Orthorhombic In3AlPSb3 from first principles

This crystal was built from In3AlAsSb3 (Amm2; itself made from InSb by substitution) by replacing As by P.

Structure relaxed by r2SCAN in our DFT code. Relaxed separately: the hybrid HSE06 (our DFT code) and PBEsol (our DFT code).

Computing times, on virtual CPUs of a shared AMD EPYC server
Method | k-points | One run
r2SCAN (our DFT code) | 8×5×5 | 3.1 min on 1 CPU
r2SCAN (VASP) | 8×5×5 | not given
PBEsol (our DFT code) | 8×5×5 | 73 s on 1 CPU
MS-PBEl (VASP) | 8×5×5 | not given
r2SCAN+SOC (our DFT code) | 8×5×5 | 3.1 min on 2 CPUs
HSE06 (our DFT code) | 8×5×5 | 1.9 min on 8 CPUs
HSE12s (our DFT code) | 8×5×5 | 2.4 min on 8 CPUs
One run is the wall time to compute the 8-atom cell from scratch, at fixed geometry with those k-points, plus any analysis of its bands, orbitals and charges, which differs between methods.

Spin-orbit coupling is left out of the properties listed below, though the crystal holds Sb. The formation energy's elemental references include orthorhombic P. The hardness isn't simulated, but is estimated as 0.151 times the shear modulus, by Teter's empirical rule. In tests on known covalent crystals, that was typically within 20% of the measured hardness, and at times 50% off. It leaves out the hardening of real samples by alloying, dopants and other defects. A review of the runs doubts the band gap from r2SCAN+SOC (our DFT code), as a threshold in the analysis may have set a very small gap to zero, or decided whether a gap counts as direct.

Property | Method and value
Band gap (eV) | r2SCAN gives 0.14, HSE06 gives 0.42, PBEsol gives 0.00
Formation energy (eV/atom) | r2SCAN gives −0.263, HSE06 gives −0.248, PBEsol gives −0.101
Volume per atom (Å³) | r2SCAN gives 31.21, HSE06 gives 31.09, PBEsol gives 30.76
Bulk modulus (GPa) | PBEsol gives 50
Vickers hardness estimate (GPa) | PBEsol gives 3.7
Harmonic-mean electron mass (m_e) | HSE06 gives 0.048

The r2SCAN gap is so narrow that the bands may be crossed or inverted.

At 0 K, r2SCAN finds no imaginary vibration at the zone centre.

data_In3AlPSb3
_symmetry_space_group_name_H-M 'Amm2'
_symmetry_Int_Tables_number 38
_cell_length_a 4.447
_cell_length_b 8.91
_cell_length_c 12.604
_cell_angle_alpha 90
_cell_angle_beta 90
_cell_angle_gamma 90
loop_
_atom_site_label
_atom_site_fract_x
_atom_site_fract_y
_atom_site_fract_z
Al1 0.5 0 0.0001
P1 0 0 0.6243
In1 0 0.2637 0.2436
In2 0.5 0 0.512
Sb1 0 0 0.1178
Sb2 0.5 0.2576 0.3794

Al has 4 Sb at 2.64 to 2.67 Å.